Crystal record: K2Cu2Cl3Br3 (Cm)

This crystal was built from Cs2Cu2Cl3Br3 (Cm; itself made from CsCuCl3 by substitution) by replacing Cs by K.

Method
Structure relaxed by PBEsol in the program GPAW. Relaxed separately: the machine-learned potential PET-OMat-S.

Computing times, on virtual CPUs of a shared server
Method | k-points | One run
PBEsol (GPAW) | 5×5×5 | 1.7 min on 8 CPUs
SCAN (VASP) | 5×5×5 | not given
PET-OMat-S | n/a | under 1 s on 1 CPU
One run is the wall time to compute the 10-atom cell from scratch, at fixed geometry with those k-points, plus any analysis of its bands, orbitals and charges, which differs between methods.

A machine-learned potential finds that this structure, once disturbed, distorts and gains at least 9 meV per atom. The density of states is a broadened average over interpolated bands, and can be 20% or more from the value at the Fermi level itself. The formation energy's elemental references include the Br2 molecule.

Structure
{"space_group": "Cm (No. 8)", "abc_angstrom": [11.797, 6.758, 6.245], "angles": [90, 94.7, 90], "sites": [["Cl", "2a", 0.1661, 0, 0.3556], ["Cl", "4b", 0.0824, 0.2379, 0.816], ["Cu", "2a", 0.0028, 0, 0.5302], ["Cu", "2a", 0.0062, 0, 0.027], ["Br", "2a", 0.8222, 0, 0.6948], ["Br", "4b", 0.4179, 0.2451, 0.2372], ["K", "2a", 0.3334, 0, 0.7648], ["K", "2a", 0.6688, 0, 0.2312]]}

Properties
Property | PBEsol | PET-OMat-S
Formation energy (eV/atom) | −1.056 | −1.114
Volume per atom (Å³) | 24.81 | 27.85
Density of states at E_F (states/eV per atom) | 0.57 | n/a

It has no band gap in PBEsol, and the states at the Fermi level are mainly Cu d and Br p. Local-orbital LDA in the program SIESTA disagrees on the volume per atom, giving 22.57 Å³.

Stability
At 0 K, PET-OMat-S finds it unstable, with imaginary vibration at the zone centre (down to 61i cm⁻¹).